Relaxed structures: GeO2

Films of GeO2 with (001) faces were cut to different thicknesses. Each has the bulk's composition, and bare surfaces. The in-plane lattice was held at the bulk's, and all atoms relaxed.

The (001) surface of GeO2 (P41212), 12.6 Å film, relaxed in r2SCAN (VASP):
21
Lattice="4.9782 0 0 0 4.9782 0 0 0 24.3772" pbc="T T F"
O 1.367 0.842 6.301
Ge 0.825 4.513 7.108
O 4.173 3.886 7.183
O 1.626 3.517 8.314
Ge 3.339 3.289 8.6
O 3.603 1.587 8.916
O 3.822 4.077 10.098
Ge 4.066 0.801 10.411
O 0.794 1.063 10.711
O 3.28 1.315 11.885
Ge 1.577 1.577 12.189
O 1.315 3.28 12.492
O 1.063 0.794 13.666
Ge 0.801 4.066 13.967
O 4.077 3.822 14.279
O 1.587 3.603 15.461
Ge 3.289 3.339 15.777
O 3.517 1.626 16.064
O 3.886 4.173 17.194
Ge 4.513 0.825 17.269
O 0.842 1.367 18.076

The (001) surface of GeO2 (P41212), 12.6 Å film, relaxed in PBEsol (Quantum ESPRESSO):
21
Lattice="4.9802 0 0 0 4.9802 0 0 0 24.3772" pbc="T T F"
O 1.394 0.788 6.206
O 4.163 3.905 7.146
Ge 0.831 4.505 7.068
O 1.615 3.506 8.293
Ge 3.341 3.312 8.58
O 3.605 1.599 8.886
O 3.815 4.089 10.091
Ge 4.057 0.822 10.395
O 0.795 1.068 10.696
O 3.282 1.323 11.886
Ge 1.568 1.568 12.189
O 1.323 3.282 12.491
O 1.068 0.795 13.681
Ge 0.822 4.057 13.982
O 4.089 3.815 14.286
O 1.599 3.605 15.491
Ge 3.312 3.341 15.797
O 3.506 1.615 16.084
O 3.905 4.163 17.231
Ge 4.505 0.831 17.309
O 0.788 1.394 18.171
